Relaxed structures: LuIn17As18

A second Lu atom was put on In sites at different distances from the first, in Lu-doped InAs. All runs used one cell of 36 atoms, in which the atoms and the lattice relaxed.

LuIn17As18 (R3m), relaxed in HSE06:
{"group": "R3m", "cell": {"a": 12.974, "c": 21.264}, "sites": [["As", "3a", 0, 0, 0.0168], ["As", "3a", 0, 0, 0.3471], ["As", "3a", 0, 0, 0.6816], ["As", "9b", 0.219, 0.438, 0.5123], ["As", "9b", 0.2217, 0.1108, 0.5138], ["As", "9b", 0.2218, 0.4436, 0.8483], ["As", "18c", 0.0001, 0.3325, 0.0137], ["In", "3a", 0, 0, 0.2221], ["In", "3a", 0, 0, 0.5565], ["In", "9b", 0.221, 0.442, 0.388], ["In", "9b", 0.222, 0.4441, 0.7238], ["In", "9b", 0.2221, 0.1111, 0.3887], ["In", "18c", 0.0018, 0.3343, 0.2222], ["Lu", "3a", 0, 0, 0.8884]]}

LuIn17As18 (R3m), relaxed in PBEsol:
{"group": "R3m", "cell": {"a": 12.92, "c": 21.23}, "sites": [["As", "3a", 0, 0, 0.016], ["As", "3a", 0, 0, 0.3471], ["As", "3a", 0, 0, 0.6815], ["As", "9b", 0.2198, 0.4395, 0.5123], ["As", "9b", 0.2217, 0.1108, 0.5136], ["As", "9b", 0.2218, 0.4436, 0.8482], ["As", "18c", 0, 0.3323, 0.0135], ["In", "3a", 0, 0, 0.2223], ["In", "3a", 0, 0, 0.5568], ["In", "9b", 0.221, 0.442, 0.3881], ["In", "9b", 0.2222, 0.4444, 0.7239], ["In", "9b", 0.2222, 0.4444, 0.0555], ["In", "18c", 0.0015, 0.3345, 0.2223], ["Lu", "3a", 0, 0, 0.8886]]}

LuIn17As18 (R3m), relaxed in r2SCAN:
{"group": "R3m", "cell": {"a": 12.964, "c": 21.273}, "sites": [["As", "3a", 0, 0, 0.016], ["As", "3a", 0, 0, 0.3471], ["As", "3a", 0, 0, 0.6816], ["As", "9b", 0.2196, 0.4392, 0.5125], ["As", "9b", 0.2217, 0.1108, 0.5137], ["As", "9b", 0.2219, 0.4437, 0.8482], ["As", "18c", 0, 0.3324, 0.0136], ["In", "3a", 0, 0, 0.2222], ["In", "3a", 0, 0, 0.5566], ["In", "9b", 0.221, 0.4421, 0.3882], ["In", "9b", 0.2222, 0.4444, 0.7238], ["In", "9b", 0.2222, 0.1111, 0.3888], ["In", "18c", 0.0016, 0.3344, 0.2222], ["Lu", "3a", 0, 0, 0.8884]]}

LuIn8As9 (Cm), close pair, relaxed in HSE06:
{"group": "Cm", "cell": {"a": 16.073, "b": 13.003, "c": 10.34, "beta": 105.47}, "sites": [["As", "2a", 0.0942, 0.5, 0.0704], ["As", "2a", 0.1537, 0.5, 0.6822], ["As", "2a", 0.2646, 0, 0.4034], ["As", "2a", 0.3203, 0, 0.0136], ["As", "2a", 0.43, 0.5, 0.7245], ["As", "2a", 0.4859, 0.5, 0.3456], ["As", "4b", 0.1009, 0.1658, 0.0752], ["As", "4b", 0.1527, 0.1675, 0.6826], ["As", "4b", 0.2632, 0.3329, 0.4044], ["As", "4b", 0.317, 0.3348, 0.0169], ["As", "4b", 0.4302, 0.1628, 0.7305], ["As", "4b", 0.486, 0.1672, 0.346], ["In", "2a", 0.0572, 0, 0.6073], ["In", "2a", 0.1132, 0, 0.2262], ["In", "2a", 0.2187, 0.5, 0.9475], ["In", "2a", 0.276, 0.5, 0.5531], ["In", "2a", 0.3894, 0, 0.2775], ["In", "2a", 0.4434, 0, 0.8856], ["In", "4b", 0.0558, 0.3351, 0.6086], ["In", "4b", 0.1121, 0.3332, 0.2234], ["In", "4b", 0.2232, 0.1666, 0.9477], ["In", "4b", 0.2767, 0.1654, 0.5557], ["In", "4b", 0.3878, 0.3335, 0.2796], ["Lu", "4b", 0.4449, 0.3335, 0.8871]]}

LuIn8As9 (Cm), close pair, relaxed in PBEsol:
{"group": "Cm", "cell": {"a": 16.003, "b": 12.936, "c": 10.288, "beta": 105.48}, "sites": [["As", "2a", 0.014, 0, 0.6543], ["As", "2a", 0.0703, 0, 0.2748], ["As", "2a", 0.1796, 0.5, 0.9864], ["As", "2a", 0.2352, 0.5, 0.5963], ["As", "2a", 0.3464, 0, 0.3177], ["As", "2a", 0.4058, 0, 0.9298], ["As", "4b", 0.0139, 0.3328, 0.6541], ["As", "4b", 0.0698, 0.3356, 0.268], ["As", "4b", 0.1821, 0.1651, 0.9841], ["As", "4b", 0.2368, 0.1673, 0.5959], ["As", "4b", 0.3474, 0.3324, 0.3171], ["As", "4b", 0.4, 0.3343, 0.9261], ["In", "2a", 0.0566, 0.5, 0.1148], ["In", "2a", 0.1104, 0.5, 0.7226], ["In", "2a", 0.2243, 0, 0.4472], ["In", "2a", 0.2809, 0, 0.0525], ["In", "2a", 0.3868, 0.5, 0.7739], ["In", "2a", 0.4429, 0.5, 0.3922], ["In", "4b", 0.1121, 0.1665, 0.7208], ["In", "4b", 0.2233, 0.3345, 0.4437], ["In", "4b", 0.2767, 0.3333, 0.0521], ["In", "4b", 0.3879, 0.167, 0.777], ["In", "4b", 0.4446, 0.165, 0.391], ["Lu", "4b", 0.0551, 0.1654, 0.1126]]}

LuIn8As9 (Cm), close pair, relaxed in r2SCAN:
{"group": "Cm", "cell": {"a": 16.068, "b": 12.991, "c": 10.333, "beta": 105.53}, "sites": [["As", "2a", 0.0141, 0, 0.6543], ["As", "2a", 0.0701, 0, 0.2743], ["As", "2a", 0.1798, 0.5, 0.9864], ["As", "2a", 0.2353, 0.5, 0.5966], ["As", "2a", 0.3463, 0, 0.3178], ["As", "2a", 0.4056, 0, 0.9297], ["As", "4b", 0.014, 0.3328, 0.6539], ["As", "4b", 0.0697, 0.3363, 0.2685], ["As", "4b", 0.1822, 0.1653, 0.9841], ["As", "4b", 0.2367, 0.1672, 0.5959], ["As", "4b", 0.3473, 0.3325, 0.3174], ["As", "4b", 0.3998, 0.3342, 0.9258], ["In", "2a", 0.0566, 0.5, 0.1144], ["In", "2a", 0.1106, 0.5, 0.7225], ["In", "2a", 0.224, 0, 0.4469], ["In", "2a", 0.2808, 0, 0.0524], ["In", "2a", 0.3869, 0.5, 0.774], ["In", "2a", 0.4431, 0.5, 0.3922], ["In", "4b", 0.1123, 0.1665, 0.7208], ["In", "4b", 0.2232, 0.3346, 0.444], ["In", "4b", 0.2769, 0.3332, 0.0521], ["In", "4b", 0.3881, 0.1669, 0.7767], ["In", "4b", 0.4444, 0.165, 0.391], ["Lu", "4b", 0.055, 0.1661, 0.113]]}

LuIn8As9 (Cm), middle pair, relaxed in HSE06:
{"group": "Cm", "cell": {"a": 16.067, "b": 13.013, "c": 10.338, "beta": 105.51}, "sites": [["As", "2a", 0.0173, 0, 0.6495], ["As", "2a", 0.071, 0, 0.2609], ["As", "2a", 0.1822, 0.5, 0.9844], ["As", "2a", 0.2318, 0.5, 0.5921], ["As", "2a", 0.3489, 0, 0.3278], ["As", "2a", 0.4056, 0, 0.9285], ["As", "4b", 0.0143, 0.3324, 0.6523], ["As", "4b", 0.0692, 0.3346, 0.2645], ["As", "4b", 0.1765, 0.171, 0.9839], ["As", "4b", 0.2375, 0.1679, 0.5974], ["As", "4b", 0.3479, 0.3336, 0.3202], ["As", "4b", 0.4019, 0.3283, 0.9345], ["In", "2a", 0.0577, 0.5, 0.1095], ["In", "2a", 0.1093, 0.5, 0.7203], ["In", "2a", 0.2221, 0, 0.4479], ["In", "2a", 0.4465, 0.5, 0.3863], ["In", "4b", 0.0541, 0.17, 0.1117], ["In", "4b", 0.1122, 0.1679, 0.7201], ["In", "4b", 0.2217, 0.3335, 0.4425], ["In", "4b", 0.2769, 0.3327, 0.0573], ["In", "4b", 0.3903, 0.1656, 0.7776], ["In", "4b", 0.4449, 0.1667, 0.3907], ["Lu", "2a", 0.2767, 0, 0.0567], ["Lu", "2a", 0.3887, 0.5, 0.7782]]}

LuIn8As9 (Cm), middle pair, relaxed in PBEsol:
{"group": "Cm", "cell": {"a": 15.992, "b": 12.947, "c": 10.287, "beta": 105.56}, "sites": [["As", "2a", 0.0163, 0, 0.6503], ["As", "2a", 0.0711, 0, 0.2607], ["As", "2a", 0.1823, 0.5, 0.9844], ["As", "2a", 0.2328, 0.5, 0.5935], ["As", "2a", 0.3483, 0, 0.3259], ["As", "2a", 0.4047, 0, 0.9297], ["As", "4b", 0.0142, 0.3324, 0.6525], ["As", "4b", 0.0691, 0.3347, 0.2645], ["As", "4b", 0.1772, 0.1698, 0.9845], ["As", "4b", 0.2373, 0.1679, 0.5974], ["As", "4b", 0.3479, 0.3337, 0.3203], ["As", "4b", 0.4017, 0.3295, 0.9333], ["In", "2a", 0.0578, 0.5, 0.1094], ["In", "2a", 0.1095, 0.5, 0.7202], ["In", "2a", 0.2222, 0, 0.4477], ["In", "2a", 0.4467, 0.5, 0.3864], ["In", "4b", 0.0541, 0.1699, 0.1113], ["In", "4b", 0.1121, 0.1676, 0.7205], ["In", "4b", 0.2218, 0.3336, 0.4428], ["In", "4b", 0.2772, 0.3324, 0.0572], ["In", "4b", 0.3902, 0.1657, 0.7779], ["In", "4b", 0.4447, 0.1666, 0.3905], ["Lu", "2a", 0.2768, 0, 0.0565], ["Lu", "2a", 0.389, 0.5, 0.7779]]}

LuIn8As9 (Cm), middle pair, relaxed in r2SCAN:
{"group": "Cm", "cell": {"a": 16.063, "b": 13.0, "c": 10.332, "beta": 105.57}, "sites": [["As", "2a", 0.0164, 0, 0.6503], ["As", "2a", 0.0709, 0, 0.261], ["As", "2a", 0.1821, 0.5, 0.9845], ["As", "2a", 0.2326, 0.5, 0.5931], ["As", "2a", 0.3485, 0, 0.3263], ["As", "2a", 0.4047, 0, 0.9294], ["As", "4b", 0.0143, 0.3325, 0.6525], ["As", "4b", 0.0691, 0.3346, 0.2645], ["As", "4b", 0.177, 0.1702, 0.9843], ["As", "4b", 0.2373, 0.1678, 0.5974], ["As", "4b", 0.3478, 0.3337, 0.3202], ["As", "4b", 0.4018, 0.3292, 0.9336], ["In", "2a", 0.0576, 0.5, 0.1093], ["In", "2a", 0.1096, 0.5, 0.7202], ["In", "2a", 0.2223, 0, 0.4476], ["In", "2a", 0.4467, 0.5, 0.3866], ["In", "4b", 0.0542, 0.1699, 0.1114], ["In", "4b", 0.1121, 0.1676, 0.7203], ["In", "4b", 0.2218, 0.3336, 0.4426], ["In", "4b", 0.2771, 0.3325, 0.057], ["In", "4b", 0.3903, 0.1656, 0.7778], ["In", "4b", 0.4448, 0.1666, 0.3905], ["Lu", "2a", 0.2766, 0, 0.0567], ["Lu", "2a", 0.3887, 0.5, 0.7782]]}

LuIn8As9 (R3m), far pair, relaxed in HSE06:
{"group": "R3m", "cell": {"a": 13.021, "c": 21.281}, "sites": [["As", "3a", 0, 0, 0.0155], ["As", "3a", 0, 0, 0.3481], ["As", "3a", 0, 0, 0.6856], ["As", "9b", 0.218, 0.4361, 0.5137], ["As", "9b", 0.2195, 0.439, 0.1791], ["As", "9b", 0.2222, 0.4444, 0.8479], ["As", "18c", 0.0008, 0.3335, 0.6802], ["In", "3a", 0, 0, 0.2228], ["In", "9b", 0.2206, 0.4411, 0.3897], ["In", "9b", 0.2211, 0.4423, 0.0545], ["In", "9b", 0.2221, 0.111, 0.0564], ["In", "18c", 0.001, 0.3356, 0.8887], ["Lu", "3a", 0, 0, 0.5567], ["Lu", "3a", 0, 0, 0.8865]]}

LuIn8As9 (R3m), far pair, relaxed in PBEsol:
{"group": "R3m", "cell": {"a": 12.956, "c": 21.183}, "sites": [["As", "3a", 0, 0, 0.0143], ["As", "3a", 0, 0, 0.3482], ["As", "3a", 0, 0, 0.6851], ["As", "9b", 0.2188, 0.4376, 0.5141], ["As", "9b", 0.2205, 0.4409, 0.1794], ["As", "9b", 0.2222, 0.1111, 0.1811], ["As", "18c", 0.0007, 0.3334, 0.6801], ["In", "3a", 0, 0, 0.2229], ["In", "9b", 0.2207, 0.4413, 0.3899], ["In", "9b", 0.2212, 0.4423, 0.0547], ["In", "9b", 0.2218, 0.1109, 0.0561], ["In", "18c", 0.0008, 0.3355, 0.8886], ["Lu", "3a", 0, 0, 0.5573], ["Lu", "3a", 0, 0, 0.8865]]}

LuIn8As9 (R3m), far pair, relaxed in r2SCAN:
{"group": "R3m", "cell": {"a": 13.005, "c": 21.285}, "sites": [["As", "3a", 0, 0, 0.0149], ["As", "3a", 0, 0, 0.3481], ["As", "3a", 0, 0, 0.6845], ["As", "9b", 0.2188, 0.4376, 0.5138], ["As", "9b", 0.2201, 0.4402, 0.1793], ["As", "9b", 0.2222, 0.4444, 0.8479], ["As", "18c", 0.0008, 0.3334, 0.6801], ["In", "3a", 0, 0, 0.223], ["In", "9b", 0.2208, 0.4416, 0.3898], ["In", "9b", 0.2212, 0.4423, 0.0547], ["In", "9b", 0.2219, 0.111, 0.0564], ["In", "18c", 0.0008, 0.3353, 0.8887], ["Lu", "3a", 0, 0, 0.5565], ["Lu", "3a", 0, 0, 0.8869]]}
